Relaxed structures: KMgH3

A uniaxial stress strained KMgH3 along [111]. Positive strain is tensile. The atoms and the rest of the lattice relaxed, so that the only stress is the imposed one.

KMgH3 (Pm-3m), relaxed in PBE+D3(BJ) (VASP):
{"group": "Pm-3m", "cell": {"a": 3.953}, "sites": [["H", "3c", 0, 0.5, 0.5], ["K", "1a", 0, 0, 0], ["Mg", "1b", 0.5, 0.5, 0.5]]}

KMgH3 (Pm-3m), -0.75% uniaxial strain along [111], relaxed in PBEsol (Quantum ESPRESSO):
{"group": "R-3m", "cell": {"a": 5.619, "c": 6.823}, "sites": [["H", "9e", 0, 0.5, 0], ["K", "3a", 0, 0, 0], ["Mg", "3b", 0, 0, 0.5]]}

KMgH3 (Pm-3m), -0.75% uniaxial strain along [111], relaxed in PBE+D3(BJ) (VASP):
{"group": "R-3m", "cell": {"a": 5.595, "c": 6.795}, "sites": [["H", "9e", 0, 0.5, 0], ["K", "3a", 0, 0, 0], ["Mg", "3b", 0, 0, 0.5]]}

KMgH3 (Pm-3m), -1.5% uniaxial strain along [111], relaxed in PBEsol (Quantum ESPRESSO):
{"group": "R-3m", "cell": {"a": 5.622, "c": 6.771}, "sites": [["H", "9e", 0, 0.5, 0], ["K", "3a", 0, 0, 0], ["Mg", "3b", 0, 0, 0.5]]}

KMgH3 (Pm-3m), -1.5% uniaxial strain along [111], relaxed in PBE+D3(BJ) (VASP):
{"group": "R-3m", "cell": {"a": 5.599, "c": 6.744}, "sites": [["H", "9e", 0, 0.5, 0], ["K", "3a", 0, 0, 0], ["Mg", "3b", 0, 0, 0.5]]}

KMgH3 (Pm-3m), -2.25% uniaxial strain along [111], relaxed in PBEsol (Quantum ESPRESSO):
{"group": "R-3m", "cell": {"a": 5.628, "c": 6.72}, "sites": [["H", "9e", 0, 0.5, 0], ["K", "3a", 0, 0, 0], ["Mg", "3b", 0, 0, 0.5]]}

KMgH3 (Pm-3m), -2.25% uniaxial strain along [111], relaxed in PBE+D3(BJ) (VASP):
{"group": "R-3m", "cell": {"a": 5.604, "c": 6.693}, "sites": [["H", "9e", 0, 0.5, 0], ["K", "3a", 0, 0, 0], ["Mg", "3b", 0, 0, 0.5]]}

KMgH3 (Pm-3m), -2.25% uniaxial strain along [111], other dimensions held, relaxed in PBEsol (Quantum ESPRESSO):
{"group": "R-3m", "cell": {"a": 5.613, "c": 6.72}, "sites": [["H", "9e", 0, 0.5, 0], ["K", "3a", 0, 0, 0], ["Mg", "3b", 0, 0, 0.5]]}

KMgH3 (Pm-3m), -2.25% uniaxial strain along [111], other dimensions held, relaxed in PBE+D3(BJ) (VASP):
{"group": "R-3m", "cell": {"a": 5.59, "c": 6.693}, "sites": [["H", "9e", 0, 0.5, 0], ["K", "3a", 0, 0, 0], ["Mg", "3b", 0, 0, 0.5]]}
